Relaxed structures: AgTaO3

Biaxial strain was applied to AgTaO3 in the (001) plane. Positive strain is tensile. The atoms and the rest of the lattice relaxed, so that the only stress is the imposed one.

AgTaO3 (Pm-3m), +1.5% biaxial strain in the (001) plane, relaxed in PBEsol (GPAW):
{"group": "P4/mmm", "cell": {"a": 4.017, "c": 3.932}, "sites": [["Ag", "1d", 0.5, 0.5, 0.5], ["O", "1b", 0, 0, 0.5], ["O", "2f", 0, 0.5, 0], ["Ta", "1a", 0, 0, 0]]}

AgTaO3 (Pm-3m), +3% biaxial strain in the (001) plane, relaxed in PBEsol (GPAW):
{"group": "P4/mmm", "cell": {"a": 4.076, "c": 3.91}, "sites": [["Ag", "1d", 0.5, 0.5, 0.5], ["O", "1b", 0, 0, 0.5], ["O", "2f", 0, 0.5, 0], ["Ta", "1a", 0, 0, 0]]}

AgTaO3 (Pm-3m), +4.5% biaxial strain in the (001) plane, relaxed in PBEsol (GPAW):
{"group": "P4/mmm", "cell": {"a": 4.136, "c": 3.889}, "sites": [["Ag", "1d", 0.5, 0.5, 0.5], ["O", "1b", 0, 0, 0.5], ["O", "2f", 0, 0.5, 0], ["Ta", "1a", 0, 0, 0]]}

AgTaO3 (Pm-3m), +4.5% biaxial strain in the (001) plane, other dimensions held, relaxed in PBEsol (GPAW):
{"group": "P4/mmm", "cell": {"a": 4.136, "c": 3.958}, "sites": [["Ag", "1d", 0.5, 0.5, 0.5], ["O", "1b", 0, 0, 0.5], ["O", "2f", 0, 0.5, 0], ["Ta", "1a", 0, 0, 0]]}
